Relaxed structures: ZnMoO4

In ZnMoO4, one Zn atom in 4 was replaced by Rh or Re. All runs used one cell of 24 atoms, in which the atoms and the lattice relaxed.

Rh substituting for Zn in ZnMoO4 (P2/c), 1 in 4, spin-polarized, relaxed in r2SCAN:
24
Lattice="-4.6406 0 -4.8955 4.6685 0 -4.9048 4.6546 -5.7207 -0.0047" pbc="T T T"
Mo 2.352 -3.89 -8.578
Zn 0.026 -1.067 -8.6
O 3.55 -4.988 -7.787
O 3.357 -2.253 -7.662
O 1.322 -3.449 -7.058
O 1.156 -0.685 -6.902
Rh 4.672 -4.867 -6.13
Mo 2.362 -1.798 -6.114
O 3.544 -0.69 -5.372
O -1.121 -0.685 -5.348
O 3.376 -3.474 -5.225
O -1.287 -3.449 -5.193
O 5.987 -2.253 -4.598
O 1.332 -2.244 -4.601
O 5.794 -4.988 -4.473
O 1.143 -5.003 -4.436
Mo 2.338 -3.93 -3.677
Zn 0.008 -1.067 -3.651
O 3.533 -5.003 -2.919
O 3.343 -2.244 -2.754
O 1.299 -3.474 -2.13
O 1.132 -0.69 -1.983
Zn 4.658 -4.657 -1.23
Mo 2.314 -1.798 -1.241

Rh substituting for Zn in ZnMoO4 (P2/c), 1 in 4, spin-polarized, relaxed in PBEsol:
24
Lattice="-4.6119 0 -4.898 4.6384 0 -4.9062 4.6251 -5.6864 -0.0041" pbc="T T T"
Mo 2.336 -3.855 -8.581
Zn 0.022 -1.037 -8.598
O 3.535 -4.966 -7.787
O 3.336 -2.24 -7.679
O 1.309 -3.425 -7.047
O 1.144 -0.662 -6.888
Rh 4.642 -4.84 -6.132
Mo 2.348 -1.807 -6.121
O -1.111 -0.662 -5.368
O 3.528 -0.69 -5.38
O 3.369 -3.467 -5.249
O -1.276 -3.425 -5.209
O 1.326 -2.236 -4.591
O 5.947 -2.24 -4.585
O 5.748 -4.966 -4.476
O 1.128 -4.974 -4.429
Mo 2.323 -3.886 -3.679
Zn 0.011 -1.037 -3.658
O 3.517 -4.974 -2.928
O 3.319 -2.236 -2.766
O 1.276 -3.467 -2.108
O 1.117 -0.69 -1.978
Zn 4.628 -4.646 -1.23
Mo 2.297 -1.807 -1.237

Rh substituting for Zn in ZnMoO4 (P2/c), 1 in 4, spin-polarized, relaxed in r2SCAN+D3(BJ):
24
Lattice="-4.6281 0 -4.891 4.6476 0 -4.8925 4.6379 -5.6955 -0.0007" pbc="T T T"
Mo 2.336 -3.874 -8.561
Zn 0.017 -1.054 -8.585
O 3.533 -4.974 -7.773
O 3.343 -2.245 -7.649
O 1.308 -3.433 -7.042
O 1.145 -0.678 -6.891
Rh 4.65 -4.846 -6.115
Mo 2.349 -1.791 -6.102
O 3.528 -0.68 -5.361
O -1.121 -0.678 -5.339
O 3.365 -3.459 -5.217
O -1.284 -3.433 -5.188
O 1.321 -2.237 -4.589
O 5.957 -2.245 -4.582
O 5.767 -4.974 -4.458
O 1.134 -4.986 -4.426
Mo 2.326 -3.912 -3.669
Zn 0.008 -1.054 -3.645
O 3.519 -4.986 -2.912
O 3.331 -2.237 -2.749
O 1.287 -3.459 -2.121
O 1.125 -0.68 -1.978
Zn 4.64 -4.642 -1.224
Mo 2.303 -1.791 -1.237

Re substituting for Zn in ZnMoO4 (P2/c), 1 in 4, spin-polarized, relaxed in r2SCAN:
24
Lattice="-4.6449 0.0097 -4.9875 4.6419 -0.022 -4.9695 4.6629 -5.6953 0.0019" pbc="T T T"
Mo 2.31 -3.837 -8.704
Zn -0.021 -1.003 -8.717
O 3.545 -4.968 -7.847
O 3.341 -2.224 -7.775
O 1.29 -3.423 -7.177
O 1.124 -0.667 -6.959
Re 4.636 -4.866 -6.21
Mo 2.37 -1.828 -6.207
O 3.391 -3.546 -5.408
O -1.146 -0.668 -5.442
O 3.508 -0.713 -5.434
O -1.311 -3.417 -5.254
O 1.361 -2.256 -4.672
O 5.72 -4.998 -4.557
O 5.923 -2.246 -4.637
O 1.086 -4.956 -4.504
Mo 2.343 -3.909 -3.706
Zn 0.029 -1.033 -3.722
O 3.563 -4.937 -2.92
O 3.269 -2.237 -2.771
O 1.237 -3.514 -2.044
O 1.111 -0.696 -2.008
Zn 4.661 -4.618 -1.199
Mo 2.24 -1.814 -1.238

Re substituting for Zn in ZnMoO4 (P2/c), 1 in 4, spin-polarized, relaxed in PBEsol:
24
Lattice="-4.6332 0.0015 -4.986 4.6052 -0.0013 -4.9448 4.6209 -5.6694 0.0208" pbc="T T T"
Mo 2.272 -3.798 -8.665
Zn -0.082 -1.035 -8.732
O 3.495 -4.856 -7.759
O 3.277 -2.219 -7.785
O 1.248 -3.415 -7.086
O 1.111 -0.604 -6.86
Re 4.589 -4.845 -6.172
Mo 2.302 -1.846 -6.195
O -1.173 -0.605 -5.523
O 3.476 -0.702 -5.43
O 3.357 -3.485 -5.316
O -1.309 -3.414 -5.298
O 5.682 -4.858 -4.584
O 1.296 -2.229 -4.618
O 5.9 -2.221 -4.558
O 1.074 -4.971 -4.42
Mo 2.288 -3.868 -3.699
Zn 0.021 -1.035 -3.654
O 3.499 -4.972 -2.977
O 3.275 -2.229 -2.781
O 1.216 -3.484 -2.082
O 1.097 -0.702 -1.97
Zn 4.603 -4.673 -1.205
Mo 2.268 -1.847 -1.204

Re substituting for Zn in ZnMoO4 (P2/c), 1 in 4, spin-polarized, relaxed in r2SCAN+D3(BJ):
24
Lattice="-4.635 0.0085 -4.9799 4.624 -0.0223 -4.9545 4.6485 -5.6762 0.0048" pbc="T T T"
Mo 2.295 -3.827 -8.683
Zn -0.029 -0.999 -8.699
O 3.528 -4.956 -7.828
O 3.328 -2.222 -7.757
O 1.276 -3.412 -7.158
O 1.116 -0.665 -6.946
Re 4.617 -4.852 -6.194
Mo 2.359 -1.823 -6.191
O 3.377 -3.529 -5.394
O -1.146 -0.666 -5.424
O 3.492 -0.704 -5.418
O -1.309 -3.405 -5.249
O 1.348 -2.251 -4.657
O 5.897 -2.24 -4.621
O 5.698 -4.983 -4.544
O 1.081 -4.948 -4.493
Mo 2.333 -3.897 -3.694
Zn 0.028 -1.031 -3.712
O 3.549 -4.929 -2.912
O 3.261 -2.231 -2.764
O 1.228 -3.495 -2.042
O 1.107 -0.686 -2.005
Zn 4.646 -4.608 -1.192
Mo 2.234 -1.805 -1.232
